Crystal record: MgSc2GeO6 (R-3)

This crystal was derived from MgY2GeO6 (R-3) by replacing Y by Sc.

How was it computed?
We optimised the atoms and lattice with plane-wave PBEsol in our DFT code, keeping the symmetry. We then ran G0W0@HSE06 (VASP) on the result.

Computing times, on virtual CPUs of a shared AMD EPYC server
Method | k-points | One run
PBEsol (our DFT code) | 5×5×5 | 15 s on 1 CPU
r2SCAN (our DFT code) | 5×5×5 | 19 s on 1 CPU
ωB97X (VASP) | 3×3×3 | not given
HSE06 (VASP) | 3×3×3 | not given
G0W0@HSE06 (VASP) | 3×3×3 | not given
evGW@r2SCAN (VASP) | 3×3×3 | not given
G0W0+BSE (VASP) | 5×5×5 | not given
One run is the wall time to compute the 10-atom cell from scratch, at fixed geometry with those k-points, plus any analysis of its bands, orbitals and charges, which differs between methods. The time of a method with +BSE in its name includes its semilocal bands and screening, but not the run whose gap it borrows.

The G0W0@HSE06 gap is rough, as its basis and k-mesh aren't fully converged. For the thermal conductivity, force constants were fitted to randomly displaced supercells, with k-meshes of their own, for the phonons' Boltzmann equation with three-phonon, four-phonon and isotope scattering. The crystal is perfect, ordered and at its 0 K volume, and conduction and scattering by electrons are left out. With r2SCAN or PBEsol, half of about 90 measured crystals came within a fifth and nine in ten within a factor of 2, not counting the softest and most anharmonic, for which no value is given. Heat that tunnels between modes is added, by Wigner's formula. A learned potential lacks long-range dipole forces, and is typically 10 to 25% from DFT.

What does the calculation predict?
Band gap (eV): PBEsol gives 4.67, G0W0@HSE06 gives 7.81
Formation energy (eV/atom): PBEsol gives −2.839
Volume per atom (Å³): PBEsol gives 10.64
Mean lattice thermal conductivity at 300 K (W/(m K)): PBEsol gives 10.80

In PBEsol the gap is indirect; the valence edge is mainly O p; the conduction edge is mainly Sc d and Ge s. evGW@r2SCAN tends to overestimate gaps. The self-consistent evGW@r2SCAN in the program VASP gives a band gap of 8.20 eV. ωB97X typically makes a semiconductor's gap 4.2 eV too wide. The hybrid ωB97X in the program VASP disagrees on the band gap, giving 11.86 eV. Excitons were added by the Bethe-Salpeter equation (G0W0+BSE, in VASP), on PBEsol bands moved rigidly to the gap of G0W0@HSE06. In tests, such excitons' binding energies lay up to 35% above those of published calculations. The ions are held still. In a polar crystal their screening weakens the real binding, at times severalfold if it is well under 1 eV. The equation's k-mesh and limited bands can put its refractive index 5% off, or 10% near the absorption edge. Too narrow a borrowed gap puts the excitons too low by as much, and an index too high. In G0W0+BSE, the lowest direct exciton's binding energy is 0.78 eV, the lowest bright exciton's energy is 7.12 eV and the mean refractive index at 589 nm is 1.97. The binding energy counts from the smallest direct gap, and that exciton is bright.

What is known of its stability?
At 0 K, PBEsol finds no imaginary vibration at the zone centre.

Where are the atoms?
data_MgSc2GeO6
_symmetry_space_group_name_H-M 'R-3'
_symmetry_Int_Tables_number 148
_cell_length_a 5.263
_cell_length_b 5.263
_cell_length_c 13.304
_cell_angle_alpha 90
_cell_angle_beta 90
_cell_angle_gamma 120
loop_
_atom_site_label
_atom_site_fract_x
_atom_site_fract_y
_atom_site_fract_z
O1 0.0611 0.3682 0.0791
Mg1 0 0 0
Ge1 0 0 0.5
Sc1 0 0 0.287